Computed properties of CsRbCd8P4Bi2 (C2/m)

CsRbCd8P4Bi2 was derived from RbCd4P2As (R-3m) by replacing As by Bi, then replacing 50% of the Rb by Cs in an ordered pattern.

How was it computed?
Structure relaxed by PBEsol in the program VASP. Also run on that structure: r2SCAN (VASP). Relaxed separately: the machine-learned potential PET-OMAD-S.

Computing times, on virtual CPUs of a shared Intel Xeon server
Method | k-points | One run
PBEsol (VASP) | 7×4×7 | 3.7 min on 12 CPUs
r2SCAN (VASP) | 7×4×7 | 5.6 min on 16 CPUs
PET-OMAD-S | n/a | under 1 s on 1 CPU
One run is the wall time to compute the 16-atom cell from scratch, at fixed geometry with those k-points, plus any analysis of its bands, orbitals and charges, which differs between methods.

The formation energy's elemental references include orthorhombic P. The density of states is a broadened average over interpolated bands, and can be 20% or more from the value at the Fermi level itself. The k-mesh alone can make changes of about 3% in the density of states, so its trend here is hardly resolved.

What does the calculation predict?
Formation energy (eV/atom): PBEsol gives −0.125, PET-OMAD-S gives −0.142
Volume per atom (Å³): PBEsol gives 27.81, PET-OMAD-S gives 27.74
Bulk modulus (GPa): PET-OMAD-S gives 37
Density of states within 0.4 eV of E_F (states/eV per atom): PBEsol gives 0.14, r2SCAN gives 0.10

It has no band gap in PBEsol.

What is known of its stability?
At 0 K, PET-OMAD-S finds no imaginary vibration in a supercell of 32 atoms.

Where are the atoms?
Monoclinic, C2/m (No. 12), with a = 26.041 Å, b = 4.453 Å, c = 7.712 Å, β = 95.6°
P 4i (0.4036, 0, 0.135), 4i (0.0926, 0, 0.366)
Bi 4i (0.2519, 0, 0.746)
Cs 2a (0, 0, 0)
Rb 2d (0, 1/2, 1/2)
Cd 4i (0.3048, 0, 0.104), 4i (0.1914, 0, 0.401), 4i (0.1119, 0, 0.704), 4i (0.6122, 0, 0.206)